Relaxed structures: Na2CdSnS4

In Na2CdSnS4, one Na atom in 8 (site 2 of 2) was replaced by Li, Ca or Sr. All runs used one cell of 32 atoms, in which the atoms and the lattice relaxed.

Na2CdSnS4 (I-4), relaxed in r2SCAN:
{"group": "I-4", "cell": {"a": 6.447, "c": 10.286}, "sites": [["Cd", "2a", 0, 0, 0], ["Na", "2b", 0, 0, 0.5], ["Na", "2d", 0, 0.5, 0.75], ["S", "8g", 0.2112, 0.7351, 0.1262], ["Sn", "2c", 0, 0.5, 0.25]]}

Na2CdSnS4 (I-4), relaxed in r2SCAN+D3(BJ):
{"group": "I-4", "cell": {"a": 6.477, "c": 9.888}, "sites": [["Cd", "2a", 0, 0, 0], ["Na", "2b", 0, 0, 0.5], ["Na", "2d", 0, 0.5, 0.75], ["S", "8g", 0.2131, 0.7348, 0.1252], ["Sn", "2c", 0, 0.5, 0.25]]}

Na2CdSnS4 (I-4), relaxed in r2SCAN0:
{"group": "I-4", "cell": {"a": 6.403, "c": 10.331}, "sites": [["Cd", "2a", 0, 0, 0], ["Na", "2b", 0, 0, 0.5], ["Na", "2d", 0, 0.5, 0.75], ["S", "8g", 0.2102, 0.7344, 0.1268], ["Sn", "2c", 0, 0.5, 0.25]]}

Na2CdSnS4 (I-4), relaxed in HSE06:
{"group": "I-4", "cell": {"a": 6.372, "c": 10.665}, "sites": [["Cd", "2a", 0, 0, 0], ["Na", "2b", 0, 0, 0.5], ["Na", "2d", 0, 0.5, 0.75], ["S", "8g", 0.21, 0.7353, 0.1275], ["Sn", "2c", 0, 0.5, 0.25]]}

Li substituting for Na (site 2 of 2) in Na2CdSnS4 (I-4), 1 in 8, relaxed in r2SCAN:
{"group": "P-4", "cell": {"a": 8.894, "c": 10.728}, "sites": [["Cd", "4h", 0.2455, 0.2514, 0.2517], ["Li", "1b", 0, 0, 0.5], ["Na", "1d", 0.5, 0.5, 0.5], ["Na", "2g", 0, 0.5, 0.993], ["Na", "4h", 0.2439, 0.75, 0.2532], ["S", "4h", 0.0118, 0.7765, 0.8756], ["S", "4h", 0.0134, 0.2675, 0.3895], ["S", "4h", 0.2266, 0.511, 0.6264], ["S", "4h", 0.2731, 0.4893, 0.122], ["Sn", "1a", 0, 0, 0], ["Sn", "1c", 0.5, 0.5, 0], ["Sn", "2g", 0, 0.5, 0.5058]]}

Li substituting for Na (site 2 of 2) in Na2CdSnS4 (I-4), 1 in 8, relaxed in PBEsol:
{"group": "P-4", "cell": {"a": 8.887, "c": 10.582}, "sites": [["Cd", "4h", 0.2448, 0.2524, 0.2517], ["Li", "1b", 0, 0, 0.5], ["Na", "1d", 0.5, 0.5, 0.5], ["Na", "2g", 0, 0.5, 0.991], ["Na", "4h", 0.2422, 0.7501, 0.2541], ["S", "4h", 0.0132, 0.7764, 0.8739], ["S", "4h", 0.0154, 0.2662, 0.3908], ["S", "4h", 0.2275, 0.5119, 0.6286], ["S", "4h", 0.272, 0.4888, 0.1226], ["Sn", "1a", 0, 0, 0], ["Sn", "1c", 0.5, 0.5, 0], ["Sn", "2g", 0, 0.5, 0.5073]]}

Li substituting for Na (site 2 of 2) in Na2CdSnS4 (I-4), 1 in 8, relaxed in r2SCAN+D3(BJ):
{"group": "P-4", "cell": {"a": 8.893, "c": 10.477}, "sites": [["Cd", "4h", 0.2446, 0.2523, 0.2515], ["Li", "1b", 0, 0, 0.5], ["Na", "1d", 0.5, 0.5, 0.5], ["Na", "2g", 0, 0.5, 0.9904], ["Na", "4h", 0.2428, 0.7496, 0.2539], ["S", "4h", 0.0109, 0.7761, 0.8743], ["S", "4h", 0.0129, 0.2664, 0.391], ["S", "4h", 0.2279, 0.5102, 0.628], ["S", "4h", 0.2714, 0.4907, 0.1218], ["Sn", "1a", 0, 0, 0], ["Sn", "1c", 0.5, 0.5, 0], ["Sn", "2g", 0, 0.5, 0.5073]]}

Li substituting for Na (site 2 of 2) in Na2CdSnS4 (I-4), 1 in 8, relaxed in r2SCAN0:
{"group": "P-4", "cell": {"a": 8.844, "c": 10.735}, "sites": [["Cd", "4h", 0.2458, 0.2512, 0.2517], ["Li", "1b", 0, 0, 0.5], ["Na", "1d", 0.5, 0.5, 0.5], ["Na", "2g", 0, 0.5, 0.9936], ["Na", "4h", 0.2443, 0.75, 0.253], ["S", "4h", 0.0119, 0.7772, 0.8762], ["S", "4h", 0.0134, 0.2686, 0.3894], ["S", "4h", 0.2256, 0.5111, 0.6256], ["S", "4h", 0.2741, 0.489, 0.1216], ["Sn", "1a", 0, 0, 0], ["Sn", "1c", 0.5, 0.5, 0], ["Sn", "2g", 0, 0.5, 0.5054]]}

Li substituting for Na (site 2 of 2) in Na2CdSnS4 (I-4), 1 in 8, relaxed in HSE06:
{"group": "P-4", "cell": {"a": 8.838, "c": 10.944}, "sites": [["Cd", "4h", 0.246, 0.2508, 0.2518], ["Li", "1b", 0, 0, 0.5], ["Na", "1d", 0.5, 0.5, 0.5], ["Na", "2g", 0, 0.5, 0.9948], ["Na", "4h", 0.2444, 0.7503, 0.2529], ["S", "4h", 0.0124, 0.7769, 0.8767], ["S", "4h", 0.0138, 0.2679, 0.3895], ["S", "4h", 0.2257, 0.5115, 0.6249], ["S", "4h", 0.2742, 0.4885, 0.1217], ["Sn", "1a", 0, 0, 0], ["Sn", "1c", 0.5, 0.5, 0], ["Sn", "2g", 0, 0.5, 0.5049]]}

Ca substituting for Na (site 2 of 2) in Na2CdSnS4 (I-4), 1 in 8, relaxed in r2SCAN:
{"group": "P-4", "cell": {"a": 9.022, "c": 10.691}, "sites": [["Ca", "1b", 0, 0, 0.5], ["Cd", "4h", 0.2494, 0.7486, 0.7545], ["Na", "1d", 0.5, 0.5, 0.5], ["Na", "2g", 0, 0.5, 0.9897], ["Na", "4h", 0.2495, 0.7433, 0.2466], ["S", "4h", 0.008, 0.7782, 0.8752], ["S", "4h", 0.0138, 0.2699, 0.3776], ["S", "4h", 0.2287, 0.5119, 0.6279], ["S", "4h", 0.2722, 0.4851, 0.1172], ["Sn", "1a", 0, 0, 0], ["Sn", "1c", 0.5, 0.5, 0], ["Sn", "2g", 0, 0.5, 0.5065]]}

Ca substituting for Na (site 2 of 2) in Na2CdSnS4 (I-4), 1 in 8, relaxed in PBEsol:
{"group": "P-4", "cell": {"a": 9.062, "c": 10.384}, "sites": [["Ca", "1b", 0, 0, 0.5], ["Cd", "4h", 0.2499, 0.2504, 0.2461], ["Na", "1d", 0.5, 0.5, 0.5], ["Na", "2g", 0, 0.5, 0.9828], ["Na", "4h", 0.2477, 0.741, 0.2468], ["S", "4h", 0.0084, 0.7797, 0.8709], ["S", "4h", 0.0151, 0.27, 0.3792], ["S", "4h", 0.2296, 0.5126, 0.6309], ["S", "4h", 0.27, 0.4832, 0.1164], ["Sn", "1a", 0, 0, 0], ["Sn", "1c", 0.5, 0.5, 0], ["Sn", "2g", 0, 0.5, 0.5093]]}

Sr substituting for Na (site 2 of 2) in Na2CdSnS4 (I-4), 1 in 8, spin-polarized, relaxed in r2SCAN (doubtful):
{"group": "P-4", "cell": {"a": 9.436, "c": 9.518}, "sites": [["Cd", "4h", 0.2476, 0.2587, 0.2469], ["Na", "1d", 0.5, 0.5, 0.5], ["Na", "2g", 0, 0.5, 0.9486], ["Na", "4h", 0.2479, 0.7357, 0.237], ["S", "4h", 0.0094, 0.7911, 0.8541], ["S", "4h", 0.0106, 0.2846, 0.3745], ["S", "4h", 0.2294, 0.5107, 0.6409], ["S", "4h", 0.2668, 0.4825, 0.1052], ["Sn", "1a", 0, 0, 0], ["Sn", "1c", 0.5, 0.5, 0], ["Sn", "2g", 0, 0.5, 0.518], ["Sr", "1b", 0, 0, 0.5]]}

Sr substituting for Na (site 2 of 2) in Na2CdSnS4 (I-4), 1 in 8, spin-polarized, relaxed in PBEsol:
{"group": "P-4", "cell": {"a": 9.441, "c": 9.279}, "sites": [["Cd", "4h", 0.2469, 0.2578, 0.2481], ["Na", "1d", 0.5, 0.5, 0.5], ["Na", "2g", 0, 0.5, 0.9393], ["Na", "4h", 0.2478, 0.7333, 0.2335], ["S", "4h", 0.0089, 0.7927, 0.8476], ["S", "4h", 0.0105, 0.2835, 0.3739], ["S", "4h", 0.2281, 0.511, 0.6439], ["S", "4h", 0.2647, 0.4787, 0.1036], ["Sn", "1a", 0, 0, 0], ["Sn", "1c", 0.5, 0.5, 0], ["Sn", "2g", 0, 0.5, 0.5176], ["Sr", "1b", 0, 0, 0.5]]}

Sr substituting for Na (site 2 of 2) in Na2CdSnS4 (I-4), 1 in 8, spin-polarized, relaxed in r2SCAN+D3(BJ):
{"group": "P-4", "cell": {"a": 9.505, "c": 8.94}, "sites": [["Cd", "4h", 0.248, 0.2583, 0.2563], ["Na", "1d", 0.5, 0.5, 0.5], ["Na", "2g", 0, 0.5, 0.9401], ["Na", "4h", 0.2519, 0.7336, 0.2166], ["S", "4h", 0.0033, 0.2849, 0.3677], ["S", "4h", 0.0093, 0.7928, 0.8455], ["S", "4h", 0.2293, 0.5066, 0.6407], ["S", "4h", 0.2629, 0.4747, 0.0991], ["Sn", "1a", 0, 0, 0], ["Sn", "1c", 0.5, 0.5, 0], ["Sn", "2g", 0, 0.5, 0.5143], ["Sr", "1b", 0, 0, 0.5]]}

Sr substituting for Na (site 2 of 2) in Na2CdSnS4 (I-4), 1 in 8, spin-polarized, relaxed in r2SCAN0:
{"group": "P-4", "cell": {"a": 9.355, "c": 9.639}, "sites": [["Cd", "4h", 0.2475, 0.2591, 0.2458], ["Na", "1d", 0.5, 0.5, 0.5], ["Na", "2g", 0, 0.5, 0.9514], ["Na", "4h", 0.2477, 0.7359, 0.239], ["S", "4h", 0.0097, 0.7914, 0.8567], ["S", "4h", 0.0115, 0.2859, 0.3761], ["S", "4h", 0.2289, 0.5114, 0.6397], ["S", "4h", 0.2681, 0.4836, 0.1057], ["Sn", "1a", 0, 0, 0], ["Sn", "1c", 0.5, 0.5, 0], ["Sn", "2g", 0, 0.5, 0.5187], ["Sr", "1b", 0, 0, 0.5]]}
